Relaxed structures: MoSi3C4

Films of MoSi3C4 with (11-20) faces were cut to different thicknesses. Each has the bulk's composition, and bare surfaces. Indices refer to the conventional cell of the ordered crystal (P3m1). The in-plane lattice was held at the bulk's, and all atoms relaxed.

The (11-20) surface of MoSi3C4 (P3m1), 4.7 Å film, relaxed in PBE (GPAW):
24
Lattice="10.6413 0 0 0 5.3855 0 0 0 16.1092" pbc="T T F"
C 5.58 2.489 6.397
C 10.625 2.764 6.456
C 8.099 4.548 6.534
C 2.596 1.019 6.552
Mo 4.523 0.897 6.725
Si 1.745 2.591 6.713
Si 7.308 2.937 6.715
Si 9.855 4.368 6.708
C 0.01 0.088 8.055
Si 1.938 0.065 8.055
Si 7.468 0.063 8.055
C 8.096 1.841 8.055
Si 9.996 1.879 8.055
Mo 4.701 3.287 8.055
C 2.589 3.673 8.055
C 5.603 5.119 8.055
Mo 4.523 0.897 9.384
Si 1.745 2.591 9.396
Si 7.308 2.937 9.394
Si 9.855 4.368 9.401
C 2.596 1.019 9.557
C 8.099 4.548 9.575
C 5.58 2.489 9.712
C 10.625 2.764 9.654

The (11-20) surface of MoSi3C4 (P3m1), 6.2 Å film, relaxed in PBE (GPAW):
32
Lattice="10.6413 0 0 0 5.3855 0 0 0 17.6638" pbc="T T F"
C 5.581 2.577 6.338
C 10.614 2.746 6.466
C 2.612 1.042 6.622
C 8.116 4.512 6.558
Mo 4.561 1.002 6.701
Si 1.727 2.596 6.742
Si 7.307 2.911 6.697
Si 9.864 4.347 6.771
Si 1.922 0.047 8.034
Si 7.444 0.043 8.01
C 8.055 1.832 8.034
Si 9.963 1.835 7.967
C 2.542 3.651 8.014
C 5.563 5.184 8.016
C 10.632 0.06 8.051
Mo 4.634 3.315 8.054
Mo 4.634 0.622 9.61
C 2.542 0.958 9.65
C 5.563 2.491 9.648
Si 1.922 2.739 9.63
C 10.632 2.753 9.613
C 8.055 4.525 9.63
Si 7.444 2.736 9.654
Si 9.963 4.528 9.697
Si 9.864 1.654 10.893
Si 1.727 5.289 10.922
Si 7.307 0.218 10.966
C 2.612 3.735 11.042
Mo 4.561 3.694 10.963
C 8.116 1.82 11.105
C 10.614 0.053 11.198
C 5.581 5.269 11.326

The (11-20) surface of MoSi3C4 (P3m1), 7.8 Å film, relaxed in PBE (GPAW):
40
Lattice="10.6413 0 0 0 5.3855 0 0 0 19.2185" pbc="T T F"
C 5.567 2.598 6.341
C 10.605 2.722 6.453
C 2.618 1.02 6.618
C 8.107 4.513 6.558
Si 7.308 2.91 6.702
Si 9.854 4.324 6.744
Mo 4.552 0.994 6.751
Si 1.713 2.562 6.754
Si 1.913 0.022 8.042
Si 7.447 0.023 8.032
C 10.632 0.044 8.028
C 8.062 1.813 8.036
Si 9.974 1.827 7.99
Mo 4.643 3.409 7.957
C 2.526 3.63 8.028
C 5.553 5.212 8.112
C 2.475 0.892 9.609
Mo 4.6 0.917 9.609
Si 1.894 2.693 9.609
C 5.591 2.713 9.609
Si 7.479 2.729 9.609
C 10.593 2.701 9.609
C 8.073 4.539 9.609
Si 9.985 4.512 9.609
C 5.553 5.212 11.107
Si 1.913 0.022 11.176
Si 7.447 0.023 11.187
C 10.632 0.044 11.191
C 8.062 1.813 11.183
Si 9.974 1.827 11.228
C 2.526 3.63 11.19
Mo 4.643 3.409 11.261
Mo 4.552 0.994 12.468
Si 1.713 2.562 12.464
Si 7.308 2.91 12.517
Si 9.854 4.324 12.475
C 2.618 1.02 12.6
C 8.107 4.513 12.66
C 10.605 2.722 12.765
C 5.567 2.598 12.878
